Relaxed structures: InGa3Se3S

Biaxial strain was applied to InGa3Se3S in the (0001) plane. Positive strain is tensile. Indices refer to the conventional cell of the ordered crystal (P3m1). The atoms and the rest of the lattice relaxed, so that the only stress is the imposed one.

InGa3Se3S (P3m1), relaxed in PBE+D3(BJ) (Quantum ESPRESSO):
{"group": "P3m1", "cell": {"a": 3.784, "c": 15.895}, "sites": [["Ga", "1a", 0, 0, 0.4103], ["Ga", "1b", "1/3", "2/3", 0.0832], ["Ga", "1b", "1/3", "2/3", 0.9291], ["In", "1a", 0, 0, 0.5748], ["S", "1a", 0, 0, 0.1461], ["Se", "1a", 0, 0, 0.8557], ["Se", "1c", "2/3", "1/3", 0.3364], ["Se", "1c", "2/3", "1/3", 0.6645]]}

InGa3Se3S (P3m1), -1.6% biaxial strain in the (0001) plane, relaxed in PBE+D3(BJ) (Quantum ESPRESSO):
{"group": "P3m1", "cell": {"a": 3.724, "c": 16.045}, "sites": [["Ga", "1a", 0, 0, 0.4111], ["Ga", "1b", "1/3", "2/3", 0.0823], ["Ga", "1b", "1/3", "2/3", 0.9299], ["In", "1a", 0, 0, 0.5738], ["S", "1a", 0, 0, 0.1465], ["Se", "1a", 0, 0, 0.8555], ["Se", "1c", "2/3", "1/3", 0.3363], ["Se", "1c", "2/3", "1/3", 0.6647]]}

InGa3Se3S (P3m1), -0.8% biaxial strain in the (0001) plane, relaxed in PBE+D3(BJ) (Quantum ESPRESSO) (doubtful):
{"group": "P3m1", "cell": {"a": 3.755, "c": 15.963}, "sites": [["Ga", "1a", 0, 0, 0.4104], ["Ga", "1b", "1/3", "2/3", 0.083], ["Ga", "1b", "1/3", "2/3", 0.9297], ["In", "1a", 0, 0, 0.5741], ["S", "1a", 0, 0, 0.1465], ["Se", "1a", 0, 0, 0.8558], ["Se", "1c", "2/3", "1/3", 0.3361], ["Se", "1c", "2/3", "1/3", 0.6644]]}

InGa3Se3S (P3m1), +0.8% biaxial strain in the (0001) plane, relaxed in PBE+D3(BJ) (Quantum ESPRESSO):
{"group": "P3m1", "cell": {"a": 3.815, "c": 15.803}, "sites": [["Ga", "1a", 0, 0, 0.4098], ["Ga", "1b", "1/3", "2/3", 0.0837], ["Ga", "1b", "1/3", "2/3", 0.9286], ["In", "1a", 0, 0, 0.5753], ["S", "1a", 0, 0, 0.1459], ["Se", "1a", 0, 0, 0.8558], ["Se", "1c", "2/3", "1/3", 0.3364], ["Se", "1c", "2/3", "1/3", 0.6644]]}

InGa3Se3S (P3m1), +1.6% biaxial strain in the (0001) plane, relaxed in PBE+D3(BJ) (Quantum ESPRESSO):
{"group": "P3m1", "cell": {"a": 3.846, "c": 15.711}, "sites": [["Ga", "1a", 0, 0, 0.4091], ["Ga", "1b", "1/3", "2/3", 0.0844], ["Ga", "1b", "1/3", "2/3", 0.9284], ["In", "1a", 0, 0, 0.5757], ["S", "1a", 0, 0, 0.146], ["Se", "1a", 0, 0, 0.8561], ["Se", "1c", "2/3", "1/3", 0.3362], ["Se", "1c", "2/3", "1/3", 0.6642]]}

InGa3Se3S (P3m1), +1.6% biaxial strain in the (0001) plane, other dimensions held, relaxed in PBE+D3(BJ) (Quantum ESPRESSO) (doubtful):
{"group": "P3m1", "cell": {"a": 3.846, "c": 15.877}, "sites": [["Ga", "1a", 0, 0, 0.41], ["Ga", "1b", "1/3", "2/3", 0.0835], ["Ga", "1b", "1/3", "2/3", 0.9289], ["In", "1a", 0, 0, 0.5752], ["S", "1a", 0, 0, 0.1447], ["Se", "1a", 0, 0, 0.8571], ["Se", "1c", "2/3", "1/3", 0.3377], ["Se", "1c", "2/3", "1/3", 0.663]]}
